Crystal record: LiTlZrF6 (P312)

LiTlZrF6 was modelled from LiTlTiF6 (P312) by replacing Ti by Zr.

Structure relaxed by r2SCAN in our DFT code. Relaxed separately: the hybrid HSE06 (our DFT code), PBEsol (our DFT code) and the machine-learned potential PET-OMat-S.

Computing times, on virtual CPUs of a shared AMD EPYC server
Method | k-points | One run
r2SCAN (our DFT code) | 7×7×6 | 66 s on 1 CPU
PBEsol (our DFT code) | 7×7×6 | 34 s on 1 CPU
r2SCAN+rVV10 (our DFT code) | 7×7×6 | 41 s on 1 CPU
mTASK (VASP) | 7×7×6 | not given
HSE06 (our DFT code) | 7×7×6 | 2.1 min on 6 CPUs
HSE06 (VASP) | 6×6×6 | not given
HSE06+BSE (VASP) | 6×6×5 | not given
PET-OMat-S | n/a | under 1 s on 1 CPU
One run is the wall time to compute the 9-atom cell from scratch, at fixed geometry with those k-points, plus any analysis of its bands, orbitals and charges, which differs between methods. HSE06 (VASP) takes its exact exchange from every second k-point along each axis. The time of a method with +BSE in its name includes its semilocal bands and screening, but not the run whose gap it borrows.

Spin-orbit coupling is left out of the properties listed below, though the crystal holds Tl.

The crystal is trigonal (P312). Its primitive cell in fractional coordinates:
a, b, c = 5.414, 5.414, 6.047 Å; α, β, γ = 90°, 90°, 120°
Li 0 0 0
F 0.3368 0.0513 0.8134
F 0.9487 0.2854 0.8134
F 0.7146 0.6632 0.8134
F 0.9487 0.6632 0.1866
F 0.7146 0.0513 0.1866
F 0.3368 0.2854 0.1866
Zr 0.6667 0.3333 0
Tl 0.3333 0.6667 0.5

Li has 6 F at 2.04 Å; Zr has 6 F at 2.02 Å; Tl has 6 F at 2.81 Å.

Property | r2SCAN | HSE06 | PBEsol | PET-OMat-S
Band gap (eV) | 5.90 | 6.82 | 5.44 | n/a
Formation energy (eV/atom) | −3.384 | −3.305 | −3.139 | n/a
Volume per atom (Å³) | 17.06 | 17.77 | 17.04 | 17.94
Bulk modulus (GPa) | n/a | n/a | 27 | 25
Harmonic-mean electron mass (m_e) | 1.198 | n/a | 1.257 | n/a
Harmonic-mean hole mass (m_e) | 1.48 | n/a | 1.36 | n/a
Shear modulus (GPa) | n/a | n/a | 11 | 10
Debye temperature from elasticity (K) | n/a | n/a | 199 | 193
Highest TO phonon at Γ (cm⁻¹) | 574 | 578 | 566 | 554

In r2SCAN the gap is indirect; the valence edge is mainly Tl s and F p; the conduction edge is mainly Tl p and Zr d. Excitons were added by the Bethe-Salpeter equation (HSE06+BSE, in VASP), on PBEsol bands moved rigidly to the gap of HSE06. In tests, such excitons' binding energies lay up to 35% above those of published calculations. The ions are held still. In a polar crystal their screening weakens the real binding, at times severalfold if it is well under 1 eV. The equation's k-mesh and limited bands can put its refractive index 5% off, or 10% near the absorption edge. HSE06's gap is often 1 to 3 eV too narrow in a wide-gap crystal, and about 1 eV in a thin film, which puts the excitons too low by as much, and an index up to 15% too high. In HSE06+BSE, the lowest direct exciton's binding energy is 2.01 eV, the lowest bright exciton's energy is 5.04 eV and the mean refractive index at 589 nm is 1.69. The binding energy counts from the smallest direct gap, and that exciton is dark or weak.

At 0 K, r2SCAN finds no imaginary vibration at the zone centre.